Relaxed structures: TiCd

In TiCd, every Ti atom was replaced by Zr or Hf. Each began in the structure of TiCd, and the atoms and the lattice relaxed within its symmetry.

TiCd (P4/nmm), relaxed in PBE (VASP):
{"group": "P4/nmm", "origin": 2, "cell": {"a": 2.906, "c": 9.084}, "sites": [["Cd", "2c", 0.25, 0.25, 0.8646], ["Ti", "2c", 0.25, 0.25, 0.3924]]}

TiCd (P4/nmm), relaxed in LAK (VASP):
{"group": "P4/nmm", "origin": 2, "cell": {"a": 2.944, "c": 9.261}, "sites": [["Cd", "2c", 0.25, 0.25, 0.8645], ["Ti", "2c", 0.25, 0.25, 0.3938]]}

ZrCd (P4/nmm), relaxed in PBE (VASP) (doubtful):
{"group": "P4/nmm", "origin": 2, "cell": {"a": 3.116, "c": 9.151}, "sites": [["Cd", "2c", 0.25, 0.25, 0.8782], ["Zr", "2c", 0.25, 0.25, 0.3759]]}

ZrCd (P4/nmm), relaxed in LAK (VASP):
{"group": "P4/nmm", "origin": 2, "cell": {"a": 3.131, "c": 9.582}, "sites": [["Cd", "2c", 0.25, 0.25, 0.8786], ["Zr", "2c", 0.25, 0.25, 0.3803]]}

HfCd (P4/nmm), relaxed in PBE (VASP) (doubtful):
{"group": "P4/nmm", "origin": 2, "cell": {"a": 3.07, "c": 9.258}, "sites": [["Cd", "2c", 0.25, 0.25, 0.8751], ["Hf", "2c", 0.25, 0.25, 0.3832]]}

HfCd (P4/nmm), relaxed in LAK (VASP):
{"group": "P4/nmm", "origin": 2, "cell": {"a": 3.095, "c": 9.492}, "sites": [["Cd", "2c", 0.25, 0.25, 0.8751], ["Hf", "2c", 0.25, 0.25, 0.3857]]}

HfCd (P4/nmm), held on the lattice of TiCd, relaxed in PBE (VASP):
{"group": "P4/nmm", "origin": 2, "cell": {"a": 2.906, "c": 9.084}, "sites": [["Cd", "2c", 0.25, 0.25, 0.8776], ["Hf", "2c", 0.25, 0.25, 0.3792]]}

HfCd (P4/nmm), held on the lattice of TiCd, relaxed in LAK (VASP):
{"group": "P4/nmm", "origin": 2, "cell": {"a": 2.944, "c": 9.259}, "sites": [["Cd", "2c", 0.25, 0.25, 0.877], ["Hf", "2c", 0.25, 0.25, 0.382]]}
